Relaxed structures: SrCaLa2In4

In SrCaLa2In4, one In atom in 16 (14-fold site) was replaced by Ga, Ag or Sn. All runs used one cell of 32 atoms, in which the atoms and the lattice relaxed.

SrCaLa2In4 (R-3m), relaxed in r2SCAN:
{"group": "R-3m", "cell": {"a": 5.591, "c": 27.456}, "sites": [["Ca", "3b", 0, 0, 0.5], ["In", "6c", 0, 0, 0.1263], ["In", "6c", 0, 0, 0.3768], ["La", "6c", 0, 0, 0.2486], ["Sr", "3a", 0, 0, 0]]}

SrCaLa2In4 (R-3m), relaxed in PBEsol:
{"group": "R-3m", "cell": {"a": 5.511, "c": 27.061}, "sites": [["Ca", "3b", 0, 0, 0.5], ["In", "6c", 0, 0, 0.1262], ["In", "6c", 0, 0, 0.3767], ["La", "6c", 0, 0, 0.2485], ["Sr", "3a", 0, 0, 0]]}

SrCaLa2In4 (R-3m), relaxed in HSE06:
{"group": "R-3m", "cell": {"a": 5.596, "c": 27.492}, "sites": [["Ca", "3b", 0, 0, 0.5], ["In", "6c", 0, 0, 0.1259], ["In", "6c", 0, 0, 0.3762], ["La", "6c", 0, 0, 0.248], ["Sr", "3a", 0, 0, 0]]}

SrCaLa2In4 (R-3m), relaxed in HISS:
{"group": "R-3m", "cell": {"a": 5.595, "c": 27.479}, "sites": [["Ca", "3b", 0, 0, 0.5], ["In", "6c", 0, 0, 0.1258], ["In", "6c", 0, 0, 0.3761], ["La", "6c", 0, 0, 0.248], ["Sr", "3a", 0, 0, 0]]}

Ga substituting for In (14-fold site) in SrCaLa2In4 (R-3m), 1 in 16, relaxed in r2SCAN:
{"group": "R3m", "cell": {"a": 11.146, "c": 27.362}, "sites": [["Ca", "3a", 0, 0, 0.0007], ["Ca", "9b", 0.0015, 0.5007, 0.0006], ["Ga", "3a", 0, 0, 0.1224], ["In", "3a", 0, 0, 0.3721], ["In", "3a", 0, 0, 0.625], ["In", "3a", 0, 0, 0.8749], ["In", "9b", 0.0012, 0.5006, 0.1229], ["In", "9b", 0.0038, 0.5019, 0.3728], ["In", "9b", 0.1694, 0.3388, 0.9608], ["In", "9b", 0.1698, 0.3396, 0.2119], ["La", "3a", 0, 0, 0.2454], ["La", "3a", 0, 0, 0.749], ["La", "9b", 0.0136, 0.5068, 0.7507], ["La", "9b", 0.1697, 0.3394, 0.5846], ["Sr", "3a", 0, 0, 0.498], ["Sr", "9b", 0.1692, 0.3384, 0.8332]]}

Ga substituting for In (14-fold site) in SrCaLa2In4 (R-3m), 1 in 16, relaxed in PBEsol:
{"group": "R3m", "cell": {"a": 10.989, "c": 26.972}, "sites": [["Ca", "3a", 0, 0, 0.4995], ["Ca", "9b", 0.1672, 0.3345, 0.8327], ["Ga", "3a", 0, 0, 0.3777], ["In", "3a", 0, 0, 0.1279], ["In", "3a", 0, 0, 0.6253], ["In", "3a", 0, 0, 0.8753], ["In", "9b", 0.0055, 0.5027, 0.8726], ["In", "9b", 0.0063, 0.5032, 0.6216], ["In", "9b", 0.1671, 0.3341, 0.7102], ["In", "9b", 0.1684, 0.3368, 0.4603], ["La", "3a", 0, 0, 0.2546], ["La", "3a", 0, 0, 0.7513], ["La", "9b", 0.0058, 0.5029, 0.2487], ["La", "9b", 0.1733, 0.3467, 0.0827], ["Sr", "3a", 0, 0, 0.0021], ["Sr", "9b", 0.0054, 0.5027, 0.0001]]}

Ga substituting for In (14-fold site) in SrCaLa2In4 (R-3m), 1 in 16, relaxed in HSE06:
{"group": "R3m", "cell": {"a": 11.16, "c": 27.406}, "sites": [["Ca", "3a", 0, 0, 0.0001], ["Ca", "9b", 0.0009, 0.5005, 0.0008], ["Ga", "3a", 0, 0, 0.1223], ["In", "3a", 0, 0, 0.3718], ["In", "3a", 0, 0, 0.6236], ["In", "3a", 0, 0, 0.8735], ["In", "9b", 0.0007, 0.5004, 0.1236], ["In", "9b", 0.0035, 0.5017, 0.3734], ["In", "9b", 0.1703, 0.3406, 0.9607], ["In", "9b", 0.1707, 0.3413, 0.2117], ["La", "3a", 0, 0, 0.2449], ["La", "3a", 0, 0, 0.7479], ["La", "9b", 0.0136, 0.5068, 0.7504], ["La", "9b", 0.1706, 0.3411, 0.5853], ["Sr", "3a", 0, 0, 0.4974], ["Sr", "9b", 0.1692, 0.3384, 0.8335]]}

Ag substituting for In (14-fold site) in SrCaLa2In4 (R-3m), 1 in 16, relaxed in r2SCAN:
{"group": "R3m", "cell": {"a": 11.154, "c": 27.402}, "sites": [["Ag", "3a", 0, 0, 0.8809], ["Ca", "3a", 0, 0, 0.9989], ["Ca", "9b", 0.0009, 0.5004, 0.9995], ["In", "3a", 0, 0, 0.1255], ["In", "3a", 0, 0, 0.3748], ["In", "3a", 0, 0, 0.6272], ["In", "9b", 0.001, 0.5005, 0.6262], ["In", "9b", 0.001, 0.5005, 0.8765], ["In", "9b", 0.0028, 0.5014, 0.122], ["In", "9b", 0.0031, 0.5016, 0.3728], ["La", "3a", 0, 0, 0.2512], ["La", "3a", 0, 0, 0.751], ["La", "9b", 0.0056, 0.5028, 0.7488], ["La", "9b", 0.169, 0.338, 0.5835], ["Sr", "3a", 0, 0, 0.5009], ["Sr", "9b", 0.0089, 0.5044, 0.5005]]}

Ag substituting for In (14-fold site) in SrCaLa2In4 (R-3m), 1 in 16, relaxed in PBEsol:
{"group": "R3m", "cell": {"a": 10.99, "c": 27.008}, "sites": [["Ag", "3a", 0, 0, 0.6184], ["Ca", "3a", 0, 0, 0.5008], ["Ca", "9b", 0.1674, 0.3347, 0.8341], ["In", "3a", 0, 0, 0.1244], ["In", "3a", 0, 0, 0.3735], ["In", "3a", 0, 0, 0.8722], ["In", "9b", 0.1669, 0.3337, 0.2071], ["In", "9b", 0.1676, 0.3352, 0.9572], ["In", "9b", 0.1689, 0.3378, 0.4607], ["In", "9b", 0.1692, 0.3384, 0.7118], ["La", "3a", 0, 0, 0.2484], ["La", "3a", 0, 0, 0.7483], ["La", "9b", 0.0047, 0.5024, 0.2501], ["La", "9b", 0.1701, 0.3403, 0.0846], ["Sr", "3a", 0, 0, 0.9984], ["Sr", "9b", 0.1721, 0.3441, 0.3329]]}

Ag substituting for In (14-fold site) in SrCaLa2In4 (R-3m), 1 in 16, relaxed in HSE06:
{"group": "R3m", "cell": {"a": 11.172, "c": 27.436}, "sites": [["Ag", "3a", 0, 0, 0.3804], ["Ca", "3a", 0, 0, 0.4991], ["Ca", "9b", 0.0009, 0.5005, 0.4995], ["In", "3a", 0, 0, 0.1269], ["In", "3a", 0, 0, 0.6259], ["In", "3a", 0, 0, 0.8751], ["In", "9b", 0.0008, 0.5004, 0.3761], ["In", "9b", 0.0009, 0.5005, 0.1258], ["In", "9b", 0.0026, 0.5013, 0.6226], ["In", "9b", 0.0034, 0.5017, 0.8731], ["La", "3a", 0, 0, 0.2506], ["La", "3a", 0, 0, 0.7516], ["La", "9b", 0.0058, 0.5029, 0.2484], ["La", "9b", 0.1686, 0.3372, 0.0839], ["Sr", "3a", 0, 0, 0.0008], ["Sr", "9b", 0.0078, 0.5039, 0.0004]]}

Sn substituting for In (14-fold site) in SrCaLa2In4 (R-3m), 1 in 16, relaxed in r2SCAN:
{"group": "R3m", "cell": {"a": 11.174, "c": 27.461}, "sites": [["Ca", "3a", 0, 0, 0.9995], ["Ca", "9b", 0.1669, 0.3337, 0.3331], ["In", "3a", 0, 0, 0.1239], ["In", "3a", 0, 0, 0.3739], ["In", "3a", 0, 0, 0.6267], ["In", "9b", 0.0024, 0.5012, 0.3733], ["In", "9b", 0.0071, 0.5036, 0.1209], ["In", "9b", 0.1672, 0.3344, 0.2104], ["In", "9b", 0.1707, 0.3414, 0.9614], ["La", "3a", 0, 0, 0.2498], ["La", "3a", 0, 0, 0.7504], ["La", "9b", 0.0049, 0.5025, 0.749], ["La", "9b", 0.1691, 0.3381, 0.5843], ["Sn", "3a", 0, 0, 0.8773], ["Sr", "3a", 0, 0, 0.5005], ["Sr", "9b", 0.0032, 0.5016, 0.5002]]}

Sn substituting for In (14-fold site) in SrCaLa2In4 (R-3m), 1 in 16, relaxed in PBEsol:
{"group": "R3m", "cell": {"a": 11.015, "c": 27.06}, "sites": [["Ca", "3a", 0, 0, 0.0003], ["Ca", "9b", 0.0002, 0.5001, 0.0002], ["In", "3a", 0, 0, 0.3735], ["In", "3a", 0, 0, 0.626], ["In", "3a", 0, 0, 0.876], ["In", "9b", 0.0007, 0.5004, 0.1232], ["In", "9b", 0.0063, 0.5031, 0.3725], ["In", "9b", 0.1677, 0.3353, 0.9598], ["In", "9b", 0.1695, 0.3391, 0.2118], ["La", "3a", 0, 0, 0.25], ["La", "3a", 0, 0, 0.7497], ["La", "9b", 0.0037, 0.5018, 0.7489], ["La", "9b", 0.1687, 0.3374, 0.5845], ["Sn", "3a", 0, 0, 0.1229], ["Sr", "3a", 0, 0, 0.4996], ["Sr", "9b", 0.168, 0.336, 0.8332]]}

Sn substituting for In (14-fold site) in SrCaLa2In4 (R-3m), 1 in 16, relaxed in HSE06:
{"group": "R3m", "cell": {"a": 11.185, "c": 27.494}, "sites": [["Ca", "3a", 0, 0, 0.9996], ["Ca", "9b", 0.1667, 0.3335, 0.3331], ["In", "3a", 0, 0, 0.1246], ["In", "3a", 0, 0, 0.3745], ["In", "3a", 0, 0, 0.6264], ["In", "9b", 0.0031, 0.5016, 0.3735], ["In", "9b", 0.0081, 0.504, 0.1212], ["In", "9b", 0.1673, 0.3346, 0.21], ["In", "9b", 0.1708, 0.3416, 0.9611], ["La", "3a", 0, 0, 0.2503], ["La", "3a", 0, 0, 0.75], ["La", "9b", 0.006, 0.503, 0.7485], ["La", "9b", 0.1691, 0.3383, 0.5847], ["Sn", "3a", 0, 0, 0.877], ["Sr", "3a", 0, 0, 0.5006], ["Sr", "9b", 0.0037, 0.5019, 0.5002]]}

Sn substituting for In (14-fold site) in SrCaLa2In4 (R-3m), 1 in 16, relaxed in HISS:
{"group": "R3m", "cell": {"a": 11.183, "c": 27.486}, "sites": [["Ca", "3a", 0, 0, 0.9996], ["Ca", "9b", 0.1667, 0.3335, 0.333], ["In", "3a", 0, 0, 0.125], ["In", "3a", 0, 0, 0.3749], ["In", "3a", 0, 0, 0.6264], ["In", "9b", 0.0034, 0.5017, 0.3736], ["In", "9b", 0.0088, 0.5044, 0.1213], ["In", "9b", 0.1672, 0.3344, 0.2097], ["In", "9b", 0.1709, 0.3417, 0.961], ["La", "3a", 0, 0, 0.2504], ["La", "3a", 0, 0, 0.7503], ["La", "9b", 0.0065, 0.5032, 0.7485], ["La", "9b", 0.1692, 0.3384, 0.5846], ["Sn", "3a", 0, 0, 0.8769], ["Sr", "3a", 0, 0, 0.5008], ["Sr", "9b", 0.004, 0.502, 0.5002]]}
